Crystal record: Mg2AgAuSe4 (Cmmm)

Mg2AgAuSe4 was built from MgAgO2 (Cmmm) by replacing 50% of the Ag by Au in an ordered pattern, then replacing O by Se.

How was it computed?
Structure relaxed by r2SCAN in the program VASP. Also run on that structure: the hybrid HSE06 (VASP). Relaxed separately: PBEsol (GPAW) and the machine-learned potential MACE-MPA-0.

Computing times, on virtual CPUs of a shared Intel Xeon server
Method | k-points | One run
r2SCAN (VASP) | 5×5×8 | not given
r2SCAN (GPAW) | 5×5×8 | 4.7 min on 8 CPUs
PBEsol (GPAW) | 5×5×8 | 3.3 min on 4 CPUs
MS1 (VASP) | 5×5×8 | not given
HSE06 (VASP) | 3×3×4 | not given
MACE-MPA-0 | n/a | under 1 s on 1 CPU
One run is the wall time to compute the 8-atom cell from scratch, at fixed geometry with those k-points, plus any analysis of its bands, orbitals and charges, which differs between methods.

What does the calculation predict?
Property | Method and value
Band gap (eV) | r2SCAN gives 0.10, HSE06 gives 0.46, PBEsol gives 0.05
Formation energy (eV/atom) | r2SCAN gives −0.677, PBEsol gives −0.537, MACE-MPA-0 gives −0.567
Volume per atom (Å³) | r2SCAN gives 23.52, PBEsol gives 23.26, MACE-MPA-0 gives 24.32
Bulk modulus (GPa) | MACE-MPA-0 gives 51

What is known of its stability?
At 0 K, MACE-MPA-0 finds no imaginary vibration in a supercell of 16 atoms.

Where are the atoms?
The crystal is orthorhombic, Cmmm (No. 65), with a = 7.024 Å, b = 13.946 Å, c = 3.842 Å. Its sites are Se 4i (0, 0.1763, 0), 4j (0, 0.3870, 1/2); Mg 4f (1/4, 1/4, 1/2); Au 2a (0, 0, 0); Ag 2b (0, 1/2, 0). Mg has 6 Se at 2.59 to 2.80 Å; Ag has 4 Se at 2.49 Å.